Relaxed structures: BeS

Biaxial strain was applied to BeS in the (0001) plane. Positive strain is tensile. The atoms and the rest of the lattice relaxed, so that the only stress is the imposed one.

BeS (P-3m1), relaxed in PBEsol+D3(BJ) (VASP):
{"group": "P-3m1", "cell": {"a": 3.417, "c": 5.791}, "sites": [["Be", "2d", "1/3", "2/3", 0.3665], ["S", "2d", "1/3", "2/3", 0.7414]]}

BeS (P-3m1), -1% biaxial strain in the (0001) plane, relaxed in HSE06+D3 (VASP):
{"group": "P-3m1", "cell": {"a": 3.409, "c": 6.161}, "sites": [["Be", "2d", "1/3", "2/3", 0.6275], ["S", "2d", "1/3", "2/3", 0.273]]}

BeS (P-3m1), -1% biaxial strain in the (0001) plane, relaxed in rVV10 (Quantum ESPRESSO):
{"group": "P-3m1", "cell": {"a": 3.45, "c": 6.064}, "sites": [["Be", "2d", "1/3", "2/3", 0.6357], ["S", "2d", "1/3", "2/3", 0.2669]]}

BeS (P-3m1), -1% biaxial strain in the (0001) plane, relaxed in r2SCAN+D3(BJ) (our DFT code):
{"group": "P-3m1", "cell": {"a": 3.422, "c": 6.043}, "sites": [["Be", "2d", "1/3", "2/3", 0.6323], ["S", "2d", "1/3", "2/3", 0.2685]]}

BeS (P-3m1), -1% biaxial strain in the (0001) plane, relaxed in PBEsol+D3(BJ) (VASP):
{"group": "P-3m1", "cell": {"a": 3.383, "c": 5.806}, "sites": [["Be", "2d", "1/3", "2/3", 0.6317], ["S", "2d", "1/3", "2/3", 0.2576]]}

BeS (P-3m1), -2% biaxial strain in the (0001) plane, relaxed in HSE06+D3 (VASP):
{"group": "P-3m1", "cell": {"a": 3.374, "c": 6.172}, "sites": [["Be", "2d", "1/3", "2/3", 0.6262], ["S", "2d", "1/3", "2/3", 0.2719]]}

BeS (P-3m1), -2% biaxial strain in the (0001) plane, relaxed in rVV10 (Quantum ESPRESSO):
{"group": "P-3m1", "cell": {"a": 3.415, "c": 6.084}, "sites": [["Be", "2d", "1/3", "2/3", 0.6342], ["S", "2d", "1/3", "2/3", 0.2661]]}

BeS (P-3m1), -2% biaxial strain in the (0001) plane, relaxed in r2SCAN+D3(BJ) (our DFT code):
{"group": "P-3m1", "cell": {"a": 3.387, "c": 6.06}, "sites": [["Be", "2d", "1/3", "2/3", 0.6308], ["S", "2d", "1/3", "2/3", 0.2676]]}

BeS (P-3m1), -2% biaxial strain in the (0001) plane, relaxed in PBEsol+D3(BJ) (VASP):
{"group": "P-3m1", "cell": {"a": 3.349, "c": 5.82}, "sites": [["Be", "2d", "1/3", "2/3", 0.3701], ["S", "2d", "1/3", "2/3", 0.7433]]}

BeS (P-3m1), -3% biaxial strain in the (0001) plane, relaxed in HSE06+D3 (VASP):
{"group": "P-3m1", "cell": {"a": 3.34, "c": 6.185}, "sites": [["Be", "2d", "1/3", "2/3", 0.6247], ["S", "2d", "1/3", "2/3", 0.271]]}

BeS (P-3m1), -3% biaxial strain in the (0001) plane, relaxed in rVV10 (Quantum ESPRESSO):
{"group": "P-3m1", "cell": {"a": 3.38, "c": 6.105}, "sites": [["Be", "2d", "1/3", "2/3", 0.6324], ["S", "2d", "1/3", "2/3", 0.2653]]}

BeS (P-3m1), -3% biaxial strain in the (0001) plane, relaxed in r2SCAN+D3(BJ) (our DFT code):
{"group": "P-3m1", "cell": {"a": 3.353, "c": 6.075}, "sites": [["Be", "2d", "1/3", "2/3", 0.6291], ["S", "2d", "1/3", "2/3", 0.2668]]}

BeS (P-3m1), -3% biaxial strain in the (0001) plane, relaxed in PBEsol+D3(BJ) (VASP):
{"group": "P-3m1", "cell": {"a": 3.315, "c": 5.833}, "sites": [["Be", "2d", "1/3", "2/3", 0.6281], ["S", "2d", "1/3", "2/3", 0.2557]]}

BeS (P-3m1), -3% biaxial strain in the (0001) plane, other dimensions held, relaxed in HSE06+D3 (VASP):
{"group": "P-3m1", "cell": {"a": 3.34, "c": 6.148}, "sites": [["Be", "2d", "1/3", "2/3", 0.6253], ["S", "2d", "1/3", "2/3", 0.2698]]}

BeS (P-3m1), -3% biaxial strain in the (0001) plane, other dimensions held, relaxed in rVV10 (Quantum ESPRESSO):
{"group": "P-3m1", "cell": {"a": 3.38, "c": 6.043}, "sites": [["Be", "2d", "1/3", "2/3", 0.6331], ["S", "2d", "1/3", "2/3", 0.2633]]}

BeS (P-3m1), -3% biaxial strain in the (0001) plane, other dimensions held, relaxed in r2SCAN+D3(BJ) (our DFT code):
{"group": "P-3m1", "cell": {"a": 3.353, "c": 6.026}, "sites": [["Be", "2d", "1/3", "2/3", 0.63], ["S", "2d", "1/3", "2/3", 0.2651]]}

BeS (P-3m1), -3% biaxial strain in the (0001) plane, other dimensions held, relaxed in PBEsol+D3(BJ) (VASP):
{"group": "P-3m1", "cell": {"a": 3.315, "c": 5.79}, "sites": [["Be", "2d", "1/3", "2/3", 0.6289], ["S", "2d", "1/3", "2/3", 0.2542]]}
